Relaxed structures: TiMoS2Te2

In TiMoS2Te2, every Mo atom was replaced by W or Re. Each began in the structure of TiMoS2Te2, and the atoms and the lattice relaxed within its symmetry.

TiMoS2Te2 (P3m1), relaxed in r2SCAN+D3(BJ)-ATM:
{"group": "P3m1", "cell": {"a": 3.443, "c": 13.191}, "sites": [["Mo", "1b", "1/3", "2/3", 0.222], ["S", "1a", 0, 0, 0.1135], ["S", "1b", "1/3", "2/3", 0.8831], ["Te", "1a", 0, 0, 0.3629], ["Te", "1b", "1/3", "2/3", 0.6354], ["Ti", "1a", 0, 0, 0.7831]]}

TiWS2Te2 (P3m1), relaxed in r2SCAN+D3(BJ):
{"group": "P3m1", "cell": {"a": 3.432, "c": 13.108}, "sites": [["S", "1a", 0, 0, 0.1125], ["S", "1b", "1/3", "2/3", 0.8839], ["Te", "1a", 0, 0, 0.3643], ["Te", "1b", "1/3", "2/3", 0.6344], ["Ti", "1a", 0, 0, 0.7829], ["W", "1b", "1/3", "2/3", 0.222]]}

TiWS2Te2 (P3m1), relaxed in rVV10:
{"group": "P3m1", "cell": {"a": 3.485, "c": 13.195}, "sites": [["S", "1a", 0, 0, 0.1108], ["S", "1b", "1/3", "2/3", 0.8849], ["Te", "1a", 0, 0, 0.3652], ["Te", "1b", "1/3", "2/3", 0.6337], ["Ti", "1a", 0, 0, 0.7844], ["W", "1b", "1/3", "2/3", 0.2209]]}

TiWS2Te2 (P3m1), relaxed in r2SCAN+D3(BJ)-ATM:
{"group": "P3m1", "cell": {"a": 3.437, "c": 13.221}, "sites": [["S", "1a", 0, 0, 0.1137], ["S", "1b", "1/3", "2/3", 0.8828], ["Te", "1a", 0, 0, 0.3633], ["Te", "1b", "1/3", "2/3", 0.6353], ["Ti", "1a", 0, 0, 0.7827], ["W", "1b", "1/3", "2/3", 0.2222]]}

TiWS2Te2 (P3m1), relaxed in HSE06+D3(BJ):
{"group": "P3m1", "cell": {"a": 3.369, "c": 12.534}, "sites": [["S", "1a", 0, 0, 0.1086], ["S", "1b", "1/3", "2/3", 0.8867], ["Te", "1a", 0, 0, 0.3727], ["Te", "1b", "1/3", "2/3", 0.6275], ["Ti", "1a", 0, 0, 0.7808], ["W", "1b", "1/3", "2/3", 0.2237]]}

TiReS2Te2 (P3m1), unstable to distortion according to a learned potential, relaxed in r2SCAN+D3(BJ):
{"group": "P3m1", "cell": {"a": 3.483, "c": 12.754}, "sites": [["Re", "1b", "1/3", "2/3", 0.2227], ["S", "1a", 0, 0, 0.1192], ["S", "1b", "1/3", "2/3", 0.884], ["Te", "1a", 0, 0, 0.3625], ["Te", "1b", "1/3", "2/3", 0.6303], ["Ti", "1a", 0, 0, 0.7812]]}

TiReS2Te2 (P3m1), unstable to distortion according to a learned potential, relaxed in rVV10:
{"group": "P3m1", "cell": {"a": 3.537, "c": 12.815}, "sites": [["Re", "1b", "1/3", "2/3", 0.2219], ["S", "1a", 0, 0, 0.1171], ["S", "1b", "1/3", "2/3", 0.8846], ["Te", "1a", 0, 0, 0.3648], ["Te", "1b", "1/3", "2/3", 0.6292], ["Ti", "1a", 0, 0, 0.7824]]}

TiReS2Te2 (P3m1), unstable to distortion according to a learned potential, relaxed in r2SCAN+D3(BJ)-ATM:
{"group": "P3m1", "cell": {"a": 3.489, "c": 12.854}, "sites": [["Re", "1b", "1/3", "2/3", 0.2229], ["S", "1a", 0, 0, 0.1203], ["S", "1b", "1/3", "2/3", 0.8831], ["Te", "1a", 0, 0, 0.3615], ["Te", "1b", "1/3", "2/3", 0.6312], ["Ti", "1a", 0, 0, 0.7811]]}

TiReS2Te2 (P3m1), unstable to distortion according to a learned potential, relaxed in HSE06+D3(BJ):
{"group": "P3m1", "cell": {"a": 3.419, "c": 12.259}, "sites": [["Re", "1b", "1/3", "2/3", 0.2235], ["S", "1a", 0, 0, 0.1159], ["S", "1b", "1/3", "2/3", 0.887], ["Te", "1a", 0, 0, 0.3696], ["Te", "1b", "1/3", "2/3", 0.6246], ["Ti", "1a", 0, 0, 0.7793]]}
